Relaxed structures: Ta4Ir5P5

Hydrostatic pressure was applied to Ta4Ir5P5. The atoms and the lattice relaxed at each pressure.

Ta4Ir5P5 (I-4), at 2 GPa, relaxed in HSE06 (VASP):
{"group": "I-4", "cell": {"a": 9.137, "c": 5.861}, "sites": [["Ir", "2a", 0, 0, 0], ["Ir", "8g", 0.1052, 0.7096, 0.5082], ["P", "2d", 0, 0.5, 0.75], ["P", "8g", 0.0969, 0.2106, 0.2521], ["Ta", "8g", 0.0985, 0.2006, 0.7509]]}

Ta4Ir5P5 (I-4), at 2 GPa, relaxed in PBEsol (VASP):
{"group": "I-4", "cell": {"a": 9.131, "c": 5.86}, "sites": [["Ir", "2a", 0, 0, 0], ["Ir", "8g", 0.1049, 0.709, 0.5075], ["P", "2d", 0, 0.5, 0.75], ["P", "8g", 0.0969, 0.2112, 0.2524], ["Ta", "8g", 0.0985, 0.2005, 0.7513]]}

Ta4Ir5P5 (I-4), at 2 GPa, relaxed in r2SCAN (VASP):
{"group": "I-4", "cell": {"a": 9.176, "c": 5.888}, "sites": [["Ir", "2a", 0, 0, 0], ["Ir", "8g", 0.1054, 0.7099, 0.5086], ["P", "2d", 0, 0.5, 0.75], ["P", "8g", 0.0969, 0.2114, 0.2525], ["Ta", "8g", 0.0984, 0.2004, 0.7511]]}

Ta4Ir5P5 (I-4), at 4 GPa, relaxed in HSE06 (VASP):
{"group": "I-4", "cell": {"a": 9.109, "c": 5.843}, "sites": [["Ir", "2a", 0, 0, 0], ["Ir", "8g", 0.1049, 0.7091, 0.5076], ["P", "2d", 0, 0.5, 0.75], ["P", "8g", 0.0969, 0.2108, 0.2521], ["Ta", "8g", 0.0986, 0.2007, 0.751]]}

Ta4Ir5P5 (I-4), at 4 GPa, relaxed in PBEsol (VASP):
{"group": "I-4", "cell": {"a": 9.099, "c": 5.844}, "sites": [["Ir", "2a", 0, 0, 0], ["Ir", "8g", 0.1046, 0.7085, 0.5067], ["P", "2d", 0, 0.5, 0.75], ["P", "8g", 0.0969, 0.2113, 0.2524], ["Ta", "8g", 0.0985, 0.2006, 0.7513]]}

Ta4Ir5P5 (I-4), at 4 GPa, relaxed in r2SCAN (VASP):
{"group": "I-4", "cell": {"a": 9.144, "c": 5.869}, "sites": [["Ir", "2a", 0, 0, 0], ["Ir", "8g", 0.1052, 0.7094, 0.5078], ["P", "2d", 0, 0.5, 0.75], ["P", "8g", 0.0969, 0.2117, 0.2526], ["Ta", "8g", 0.0984, 0.2005, 0.7512]]}

Ta4Ir5P5 (I-4), at 6 GPa, relaxed in HSE06 (VASP):
{"group": "I-4", "cell": {"a": 9.079, "c": 5.827}, "sites": [["Ir", "2a", 0, 0, 0], ["Ir", "8g", 0.1047, 0.7086, 0.5069], ["P", "2d", 0, 0.5, 0.75], ["P", "8g", 0.0969, 0.211, 0.2522], ["Ta", "8g", 0.0985, 0.2008, 0.751]]}

Ta4Ir5P5 (I-4), at 6 GPa, relaxed in PBEsol (VASP):
{"group": "I-4", "cell": {"a": 9.069, "c": 5.827}, "sites": [["Ir", "2d", 0, 0.5, 0.75], ["Ir", "8g", 0.1043, 0.2079, 0.2561], ["P", "2b", 0, 0, 0.5], ["P", "8g", 0.0969, 0.7115, 0.0025], ["Ta", "8g", 0.0986, 0.7007, 0.5013]]}

Ta4Ir5P5 (I-4), at 6 GPa, relaxed in r2SCAN (VASP):
{"group": "I-4", "cell": {"a": 9.113, "c": 5.853}, "sites": [["Ir", "2a", 0, 0, 0], ["Ir", "8g", 0.1048, 0.7089, 0.507], ["P", "2d", 0, 0.5, 0.75], ["P", "8g", 0.0968, 0.2119, 0.2526], ["Ta", "8g", 0.0984, 0.2006, 0.7513]]}
